Relaxed structures from a DFT study of Ge on Si's site in Si (Fd-3m); neutral

They can include metastable forms, forms that only their symmetry keeps from distorting, and reference structures, such as a clean host or a free molecule. Many lattices were held, and may come from another functional.

A supercell with the defect (1 Ge and 63 Si atoms), relaxed in r2SCAN:
64
Lattice="0 0 10.8796 0 -10.8796 0 10.8796 0 0" pbc="T T T"
Ge 0.681 -10.2 0.68
Si 6.121 -10.2 0.679
Si 3.406 -7.475 0.679
Si 8.835 -7.475 0.68
Si 0.681 -4.761 0.679
Si 6.121 -4.761 0.679
Si 3.406 -2.046 0.68
Si 8.835 -2.046 0.679
Si 4.759 -8.839 2.04
Si 2.039 -6.119 2.04
Si 7.476 -6.116 2.041
Si 4.762 -3.402 2.041
Si 10.199 -3.399 2.04
Si 7.479 -0.679 2.04
Si 10.178 -8.818 2.062
Si 2.06 -0.7 2.062
Si 3.406 -10.201 3.405
Si 8.835 -10.2 3.405
Si 0.68 -7.475 3.405
Si 6.12 -7.481 3.399
Si 3.401 -4.761 3.399
Si 8.84 -4.76 3.399
Si 0.681 -2.046 3.405
Si 6.121 -2.041 3.399
Si 2.039 -8.839 4.761
Si 7.476 -8.839 4.764
Si 4.759 -6.119 4.76
Si 10.199 -6.116 4.764
Si 2.039 -3.402 4.764
Si 7.479 -3.399 4.76
Si 4.762 -0.679 4.764
Si 10.199 -0.679 4.761
Si 0.681 -10.2 6.119
Si 6.121 -10.2 6.119
Si 3.401 -7.481 6.119
Si 8.84 -7.481 6.119
Si 0.681 -4.761 6.119
Si 6.121 -4.761 6.119
Si 3.401 -2.041 6.119
Si 8.84 -2.041 6.118
Si 4.762 -8.839 7.478
Si 10.199 -8.839 7.48
Si 2.039 -6.116 7.478
Si 7.479 -6.119 7.481
Si 4.759 -3.399 7.481
Si 10.198 -3.402 7.478
Si 2.039 -0.679 7.48
Si 7.476 -0.679 7.478
Si 3.406 -10.2 8.833
Si 8.835 -10.201 8.833
Si 0.681 -7.475 8.833
Si 6.121 -7.481 8.839
Si 3.401 -4.76 8.839
Si 8.84 -4.761 8.839
Si 0.68 -2.046 8.833
Si 6.12 -2.041 8.839
Si 2.06 -8.818 10.179
Si 7.479 -8.839 10.201
Si 4.762 -6.116 10.2
Si 10.199 -6.119 10.201
Si 2.039 -3.399 10.201
Si 7.476 -3.402 10.2
Si 4.759 -0.679 10.201
Si 10.178 -0.7 10.18

A supercell with the defect (1 Ge and 215 Si atoms), relaxed in r2SCAN:
216
Lattice="0 0 16.3194 0 -16.3194 0 16.3194 0 0" pbc="T T T"
Ge 0.68 -15.639 0.68
Si 6.121 -15.64 0.68
Si 11.559 -15.64 0.68
Si 3.407 -12.913 0.679
Si 8.84 -12.92 0.68
Si 14.273 -12.913 0.68
Si 0.68 -10.199 0.68
Si 6.123 -10.197 0.68
Si 11.557 -10.197 0.68
Si 3.4 -7.48 0.68
Si 8.84 -7.48 0.68
Si 14.279 -7.48 0.68
Si 0.68 -4.761 0.68
Si 6.123 -4.763 0.68
Si 11.557 -4.763 0.68
Si 3.407 -2.047 0.68
Si 8.84 -2.04 0.68
Si 14.273 -2.047 0.679
Si 4.76 -14.28 2.04
Si 10.199 -14.279 2.04
Si 2.039 -11.559 2.04
Si 7.48 -11.559 2.04
Si 12.914 -11.555 2.041
Si 4.76 -8.839 2.04
Si 10.198 -8.838 2.041
Si 15.639 -8.839 2.04
Si 2.04 -6.12 2.04
Si 7.481 -6.121 2.041
Si 12.919 -6.12 2.04
Si 4.764 -3.404 2.041
Si 10.199 -3.4 2.04
Si 15.64 -3.4 2.04
Si 7.48 -0.68 2.04
Si 12.919 -0.679 2.04
Si 15.617 -14.257 2.063
Si 2.062 -0.702 2.062
Si 3.407 -15.64 3.406
Si 8.84 -15.64 3.4
Si 14.273 -15.639 3.406
Si 0.68 -12.913 3.406
Si 6.12 -12.92 3.4
Si 11.559 -12.919 3.4
Si 3.4 -10.2 3.4
Si 8.84 -10.2 3.4
Si 14.279 -10.199 3.4
Si 0.68 -7.48 3.4
Si 6.12 -7.48 3.4
Si 11.56 -7.48 3.4
Si 3.401 -4.761 3.4
Si 8.84 -4.76 3.4
Si 14.28 -4.76 3.399
Si 0.681 -2.047 3.406
Si 6.121 -2.041 3.4
Si 11.56 -2.04 3.399
Si 2.039 -14.28 4.761
Si 7.48 -14.279 4.76
Si 12.914 -14.279 4.765
Si 4.759 -11.559 4.76
Si 10.199 -11.559 4.761
Si 15.639 -11.554 4.765
Si 2.04 -8.839 4.76
Si 7.479 -8.84 4.76
Si 12.919 -8.839 4.761
Si 4.76 -6.12 4.761
Si 10.199 -6.119 4.76
Si 15.639 -6.12 4.76
Si 2.04 -3.404 4.765
Si 7.48 -3.4 4.761
Si 12.919 -3.4 4.76
Si 4.764 -0.68 4.765
Si 10.199 -0.68 4.76
Si 15.64 -0.679 4.761
Si 0.68 -15.64 6.121
Si 6.123 -15.64 6.122
Si 11.557 -15.64 6.122
Si 3.4 -12.92 6.119
Si 8.84 -12.919 6.12
Si 14.279 -12.919 6.12
Si 0.68 -10.197 6.123
Si 6.12 -10.2 6.119
Si 11.56 -10.2 6.12
Si 3.4 -7.48 6.12
Si 8.84 -7.48 6.12
Si 14.279 -7.48 6.12
Si 0.68 -4.763 6.122
Si 6.12 -4.76 6.12
Si 11.56 -4.76 6.119
Si 3.401 -2.041 6.12
Si 8.84 -2.041 6.12
Si 14.28 -2.04 6.119
Si 4.76 -14.279 7.48
Si 10.198 -14.279 7.481
Si 15.639 -14.279 7.48
Si 2.04 -11.559 7.48
Si 7.479 -11.559 7.48
Si 12.919 -11.559 7.48
Si 4.76 -8.839 7.48
Si 10.199 -8.839 7.48
Si 15.639 -8.838 7.481
Si 2.04 -6.121 7.481
Si 7.48 -6.12 7.48
Si 12.919 -6.119 7.48
Si 4.76 -3.4 7.481
Si 10.199 -3.4 7.48
Si 15.639 -3.4 7.48
Si 2.04 -0.68 7.48
Si 7.481 -0.68 7.481
Si 12.919 -0.68 7.48
Si 3.4 -15.64 8.839
Si 8.84 -15.64 8.839
Si 14.279 -15.64 8.839
Si 0.68 -12.92 8.839
Si 6.12 -12.919 8.839
Si 11.56 -12.919 8.84
Si 3.4 -10.2 8.839
Si 8.84 -10.2 8.839
Si 14.279 -10.2 8.84
Si 0.68 -7.48 8.839
Si 6.12 -7.48 8.839
Si 11.56 -7.48 8.839
Si 3.4 -4.76 8.84
Si 8.84 -4.76 8.839
Si 14.279 -4.76 8.839
Si 0.68 -2.04 8.839
Si 6.12 -2.041 8.84
Si 11.56 -2.041 8.839
Si 2.04 -14.279 10.2
Si 7.481 -14.279 10.199
Si 12.919 -14.279 10.2
Si 4.76 -11.559 10.199
Si 10.199 -11.559 10.2
Si 15.639 -11.559 10.2
Si 2.04 -8.838 10.199
Si 7.48 -8.839 10.2
Si 12.919 -8.84 10.2
Si 4.76 -6.119 10.2
Si 10.199 -6.12 10.2
Si 15.639 -6.121 10.199
Si 2.04 -3.4 10.2
Si 7.479 -3.4 10.2
Si 12.919 -3.4 10.199
Si 4.76 -0.68 10.2
Si 10.198 -0.68 10.199
Si 15.639 -0.68 10.2
Si 0.68 -15.64 11.558
Si 6.123 -15.64 11.556
Si 11.557 -15.64 11.556
Si 3.401 -12.919 11.558
Si 8.84 -12.919 11.559
Si 14.28 -12.92 11.559
Si 0.68 -10.197 11.556
Si 6.12 -10.2 11.559
Si 11.56 -10.2 11.559
Si 3.4 -7.48 11.559
Si 8.84 -7.48 11.559
Si 14.279 -7.48 11.559
Si 0.68 -4.763 11.557
Si 6.12 -4.76 11.559
Si 11.56 -4.76 11.559
Si 3.4 -2.04 11.559
Si 8.84 -2.041 11.559
Si 14.279 -2.041 11.558
Si 4.764 -14.279 12.915
Si 10.199 -14.279 12.92
Si 15.64 -14.28 12.919
Si 2.04 -11.555 12.915
Si 7.48 -11.559 12.919
Si 12.919 -11.559 12.92
Si 4.76 -8.839 12.919
Si 10.199 -8.839 12.92
Si 15.639 -8.839 12.92
Si 2.04 -6.12 12.919
Si 7.479 -6.119 12.92
Si 12.919 -6.12 12.919
Si 4.759 -3.4 12.92
Si 10.199 -3.4 12.919
Si 15.639 -3.404 12.915
Si 2.039 -0.679 12.919
Si 7.48 -0.68 12.919
Si 12.914 -0.68 12.915
Si 3.407 -15.639 14.273
Si 8.84 -15.64 14.279
Si 14.273 -15.641 14.273
Si 0.681 -12.913 14.273
Si 6.121 -12.919 14.279
Si 11.56 -12.92 14.279
Si 3.401 -10.199 14.279
Si 8.84 -10.2 14.279
Si 14.28 -10.2 14.279
Si 0.68 -7.48 14.279
Si 6.12 -7.48 14.279
Si 11.56 -7.48 14.279
Si 3.4 -4.76 14.279
Si 8.84 -4.76 14.279
Si 14.279 -4.761 14.279
Si 0.68 -2.047 14.273
Si 6.12 -2.04 14.279
Si 11.559 -2.041 14.279
Si 2.062 -14.257 15.618
Si 7.48 -14.279 15.639
Si 12.919 -14.28 15.64
Si 4.764 -11.554 15.639
Si 10.199 -11.559 15.64
Si 15.64 -11.559 15.64
Si 2.04 -8.839 15.639
Si 7.481 -8.838 15.639
Si 12.919 -8.839 15.64
Si 4.76 -6.12 15.64
Si 10.198 -6.121 15.639
Si 15.639 -6.12 15.639
Si 2.039 -3.4 15.64
Si 7.48 -3.4 15.64
Si 12.914 -3.404 15.639
Si 4.76 -0.679 15.64
Si 10.199 -0.68 15.639
Si 15.618 -0.702 15.618

A supercell with the defect (1 Ge and 63 Si atoms), relaxed in HSE06 with r2SCAN's correction to the forces for the k-mesh:
64
Lattice="0 0 10.8634 0 -10.8634 0 10.8634 0 0" pbc="T T T"
Ge 0.681 -10.186 0.678
Si 6.112 -10.185 0.678
Si 3.402 -7.464 0.678
Si 8.822 -7.464 0.678
Si 0.68 -4.754 0.678
Si 6.112 -4.754 0.678
Si 3.401 -2.043 0.678
Si 8.822 -2.044 0.677
Si 4.752 -8.826 2.038
Si 2.036 -6.109 2.038
Si 7.465 -6.107 2.038
Si 4.755 -3.397 2.038
Si 10.184 -3.394 2.038
Si 7.468 -0.678 2.038
Si 10.163 -8.805 2.059
Si 2.057 -0.699 2.059
Si 3.402 -10.186 3.4
Si 8.822 -10.185 3.399
Si 0.68 -7.464 3.399
Si 6.111 -7.47 3.394
Si 3.396 -4.754 3.394
Si 8.828 -4.753 3.394
Si 0.68 -2.044 3.399
Si 6.112 -2.038 3.394
Si 2.036 -8.826 4.754
Si 7.465 -8.825 4.757
Si 4.752 -6.11 4.754
Si 10.183 -6.107 4.757
Si 2.036 -3.397 4.757
Si 7.468 -3.394 4.754
Si 4.755 -0.678 4.757
Si 10.184 -0.678 4.754
Si 0.68 -10.185 6.11
Si 6.112 -10.185 6.11
Si 3.396 -7.47 6.109
Si 8.828 -7.47 6.11
Si 0.68 -4.754 6.11
Si 6.112 -4.754 6.11
Si 3.396 -2.038 6.11
Si 8.827 -2.038 6.109
Si 4.755 -8.825 7.467
Si 10.184 -8.826 7.469
Si 2.036 -6.107 7.467
Si 7.468 -6.11 7.47
Si 4.752 -3.394 7.47
Si 10.183 -3.397 7.467
Si 2.036 -0.678 7.47
Si 7.465 -0.678 7.467
Si 3.401 -10.185 8.82
Si 8.822 -10.186 8.82
Si 0.68 -7.464 8.82
Si 6.112 -7.47 8.825
Si 3.396 -4.753 8.825
Si 8.827 -4.754 8.825
Si 0.679 -2.044 8.82
Si 6.111 -2.038 8.825
Si 2.057 -8.804 10.165
Si 7.468 -8.826 10.186
Si 4.755 -6.107 10.185
Si 10.184 -6.109 10.186
Si 2.036 -3.394 10.186
Si 7.465 -3.397 10.185
Si 4.752 -0.678 10.186
Si 10.162 -0.699 10.165

A supercell with the defect (1 Ge and 63 Si atoms), relaxed in PBEsol with r2SCAN's correction to the forces for the k-mesh:
64
Lattice="0 0 10.8716 0 -10.8716 0 10.8716 0 0" pbc="T T T"
Ge 0.681 -10.193 0.679
Si 6.116 -10.193 0.679
Si 3.405 -7.469 0.678
Si 8.828 -7.469 0.679
Si 0.68 -4.757 0.679
Si 6.116 -4.757 0.679
Si 3.404 -2.045 0.679
Si 8.828 -2.046 0.678
Si 4.756 -8.833 2.039
Si 2.037 -6.114 2.039
Si 7.47 -6.111 2.04
Si 4.759 -3.4 2.04
Si 10.192 -3.397 2.039
Si 7.473 -0.678 2.039
Si 10.168 -8.809 2.063
Si 2.061 -0.702 2.063
Si 3.405 -10.193 3.403
Si 8.828 -10.193 3.403
Si 0.68 -7.469 3.403
Si 6.116 -7.475 3.396
Si 3.398 -4.758 3.396
Si 8.834 -4.757 3.396
Si 0.681 -2.046 3.403
Si 6.117 -2.039 3.396
Si 2.037 -8.833 4.757
Si 7.47 -8.832 4.76
Si 4.755 -6.115 4.757
Si 10.191 -6.111 4.76
Si 2.038 -3.4 4.76
Si 7.473 -3.396 4.757
Si 4.759 -0.679 4.761
Si 10.192 -0.678 4.757
Si 0.68 -10.193 6.114
Si 6.116 -10.193 6.114
Si 3.398 -7.475 6.114
Si 8.834 -7.475 6.115
Si 0.68 -4.757 6.114
Si 6.116 -4.757 6.114
Si 3.398 -2.039 6.115
Si 8.834 -2.039 6.114
Si 4.759 -8.832 7.472
Si 10.192 -8.833 7.475
Si 2.038 -6.111 7.472
Si 7.473 -6.115 7.475
Si 4.755 -3.396 7.475
Si 10.191 -3.4 7.472
Si 2.037 -0.678 7.475
Si 7.47 -0.679 7.472
Si 3.404 -10.193 8.826
Si 8.828 -10.193 8.826
Si 0.681 -7.469 8.826
Si 6.117 -7.475 8.832
Si 3.398 -4.757 8.832
Si 8.834 -4.758 8.832
Si 0.68 -2.046 8.826
Si 6.116 -2.039 8.832
Si 2.061 -8.809 10.17
Si 7.473 -8.833 10.193
Si 4.759 -6.111 10.192
Si 10.192 -6.114 10.193
Si 2.037 -3.397 10.193
Si 7.47 -3.4 10.192
Si 4.756 -0.678 10.193
Si 10.168 -0.702 10.17
